Relaxed structures: Al2SeS

In Al2SeS, one Se atom in 18 was replaced by P or Cl. All runs used one cell of 72 atoms, in which the atoms and the lattice relaxed.

Al2SeS (P-6m2), relaxed in PBE+D3(BJ):
{"group": "P-6m2", "cell": {"a": 3.639, "c": 16.071}, "sites": [["Al", "2g", 0, 0, 0.0798], ["Al", "2i", "2/3", "1/3", 0.42], ["S", "2g", 0, 0, 0.3562], ["Se", "2i", "2/3", "1/3", 0.1554]]}

P substituting for Se in Al2SeS (P-6m2), 1 in 18, spin-polarized, relaxed in PBE+D3(BJ):
{"group": "P3m1", "cell": {"a": 10.938, "c": 15.95}, "sites": [["Al", "1a", 0, 0, 0.4201], ["Al", "1a", 0, 0, 0.5815], ["Al", "1b", "1/3", "2/3", 0.4199], ["Al", "1b", "1/3", "2/3", 0.5808], ["Al", "1c", "2/3", "1/3", 0.4198], ["Al", "1c", "2/3", "1/3", 0.5807], ["Al", "3d", 0.2215, 0.443, 0.9186], ["Al", "3d", 0.2219, 0.4439, 0.0794], ["Al", "3d", 0.2235, 0.1117, 0.9165], ["Al", "3d", 0.2275, 0.1138, 0.0786], ["Al", "3d", 0.5548, 0.1097, 0.9195], ["Al", "3d", 0.5551, 0.1102, 0.0799], ["Al", "6e", 0.3329, 0.0003, 0.5813], ["Al", "6e", 0.333, 0.0002, 0.4201], ["P", "1a", 0, 0, 0.8601], ["S", "3d", 0.2215, 0.1108, 0.6459], ["S", "3d", 0.2218, 0.1109, 0.3557], ["S", "3d", 0.2221, 0.4441, 0.3562], ["S", "3d", 0.2222, 0.4445, 0.6447], ["S", "3d", 0.5554, 0.1108, 0.3563], ["S", "3d", 0.5556, 0.1112, 0.6446], ["Se", "1a", 0, 0, 0.1488], ["Se", "1b", "1/3", "2/3", 0.1548], ["Se", "1b", "1/3", "2/3", 0.8445], ["Se", "1c", "2/3", "1/3", 0.1551], ["Se", "1c", "2/3", "1/3", 0.8452], ["Se", "6e", 0.0002, 0.3349, 0.8424], ["Se", "6e", 0.0005, 0.3337, 0.1564]]}
